Relaxed structures: InGa2As3

One point defect at a time was put into InGa2As3: In-on-Ga antisite (site 2 of 3); Ga-on-As antisite (site 2 of 3); Ga interstitial. The perfect cell has 24 atoms. Its lattice was held, and the atoms relaxed.

A neutral In-on-Ga antisite (site 2 of 3) in InGa2As3 (P-4m2), 24-atom cell, relaxed in r2SCAN:
{"group": "I-42m", "cell": {"a": 5.805, "c": 35.013}, "sites": [["As", "8i", 0.2386, 0.2386, 0.5421], ["As", "8i", 0.2464, 0.2464, 0.8801], ["As", "8i", 0.2476, 0.2476, 0.7112], ["Ga", "2b", 0, 0, 0.5], ["Ga", "4d", 0, 0.5, 0.25], ["Ga", "8h", 0, 0.5, 0.0811], ["In", "2a", 0, 0, 0], ["In", "4e", 0, 0, 0.1665], ["In", "4e", 0, 0, 0.3354]]}

A neutral In-on-Ga antisite (site 2 of 3) in InGa2As3 (P-4m2), 24-atom cell, relaxed in PBEsol:
{"group": "I-42m", "cell": {"a": 5.797, "c": 34.911}, "sites": [["As", "8i", 0.2387, 0.2387, 0.5421], ["As", "8i", 0.246, 0.246, 0.88], ["As", "8i", 0.2471, 0.2471, 0.7111], ["Ga", "2b", 0, 0, 0.5], ["Ga", "4d", 0, 0.5, 0.25], ["Ga", "8h", 0, 0.5, 0.0811], ["In", "2a", 0, 0, 0], ["In", "4e", 0, 0, 0.1667], ["In", "4e", 0, 0, 0.3356]]}

A neutral Ga-on-As antisite (site 2 of 3) in InGa2As3 (P-4m2), 24-atom cell, relaxed in r2SCAN:
24
Lattice="4.1046 4.1046 0 -4.1046 4.1046 0 0 -4.1046 17.5063" pbc="T T T"
As 0 2.052 1.327
As 0 6.157 1.327
Ga -0.002 0 2.716
Ga 0.002 4.105 2.716
Ga -2.052 4.105 4.02
As 2.052 4.105 4.136
In 2.052 1.992 5.827
In -2.052 2.112 5.827
As 0 2.052 7.442
As 0 6.157 7.442
Ga 0.004 0 8.811
Ga -0.004 4.105 8.811
As -2.052 0 10.164
As 2.052 0 10.182
In -2.052 2.047 11.768
In 2.052 2.057 11.768
As 0 -2.052 13.369
As 0 2.052 13.369
Ga 0.01 0 14.723
Ga -0.01 4.105 14.723
As -2.052 0 16.077
As 2.052 0 16.112
Ga -2.052 -2.034 17.462
Ga -2.052 2.034 17.462

A neutral Ga-on-As antisite (site 2 of 3) in InGa2As3 (P-4m2), 24-atom cell, relaxed in PBEsol:
24
Lattice="4.099 4.099 0 -4.099 4.099 0 0 -4.099 17.4555" pbc="T T T"
As 0 2.05 1.33
As 0 6.149 1.33
Ga -0.008 0 2.716
Ga 0.008 4.099 2.716
Ga -2.05 4.099 4.015
As 2.05 4.099 4.133
In 2.05 1.99 5.802
In -2.05 2.109 5.802
As 0 2.05 7.413
As 0 6.149 7.413
Ga 0.005 0 8.781
Ga -0.005 4.099 8.781
As -2.05 0 10.132
As 2.05 0 10.152
In -2.05 2.044 11.731
In 2.05 2.055 11.731
As 0 -2.05 13.328
As 0 2.05 13.328
Ga 0.011 0 14.679
Ga -0.011 4.099 14.679
As -2.05 0 16.03
As 2.05 0 16.071
Ga -2.05 -2.029 17.415
Ga -2.05 2.029 17.415

A neutral Ga interstitial in InGa2As3 (P-4m2), 24-atom cell, relaxed in r2SCAN (doubtful: the result may have an error that comes from the set-up or the analysis):
25
Lattice="4.1046 4.1046 0 -4.1046 4.1046 0 0 -4.1046 17.5063" pbc="T T T"
As 0 1.97 1.149
As 0 6.074 1.261
Ga 0 0.027 2.58
Ga 0 3.912 2.579
As -2.052 4.023 4.06
As 2.052 4.023 4.06
Ga 0 6.075 4.086
In -1.93 1.971 5.828
In 1.93 1.971 5.828
As 0 6.074 7.372
As 0 1.97 7.53
Ga 0 -0.135 8.81
Ga 0 4.075 8.81
As -2.052 -0.082 10.146
As 2.052 -0.082 10.146
In -2.033 1.97 11.731
In 2.033 1.97 11.731
As 0 -2.135 13.294
As 0 1.97 13.334
Ga 0 -0.099 14.651
Ga 0 4.038 14.651
As -2.052 -0.082 16.01
As 2.052 -0.082 16.01
Ga -2.026 1.971 17.35
Ga 2.026 1.971 17.35

A neutral Ga interstitial in InGa2As3 (P-4m2), 24-atom cell, relaxed in PBEsol (doubtful: the result may have an error that comes from the set-up or the analysis):
25
Lattice="4.099 4.099 0 -4.099 4.099 0 0 -4.099 17.4555" pbc="T T T"
As 0 1.967 1.133
As 0 6.066 1.27
Ga 0 0.03 2.578
Ga 0 3.904 2.576
As -2.049 4.018 4.058
As 2.049 4.018 4.058
Ga 0 6.066 4.119
In -1.883 1.969 5.812
In 1.883 1.969 5.812
As 0 6.066 7.3
As 0 1.967 7.552
Ga 0 -0.163 8.778
Ga 0 4.098 8.778
As -2.05 -0.082 10.111
As 2.05 -0.082 10.111
In -2.017 1.967 11.691
In 2.017 1.967 11.691
As 0 -2.131 13.234
As 0 1.968 13.302
Ga 0 -0.108 14.604
Ga 0 4.043 14.604
As -2.049 -0.082 15.959
As 2.049 -0.082 15.959
Ga -2.012 1.968 17.298
Ga 2.012 1.968 17.298
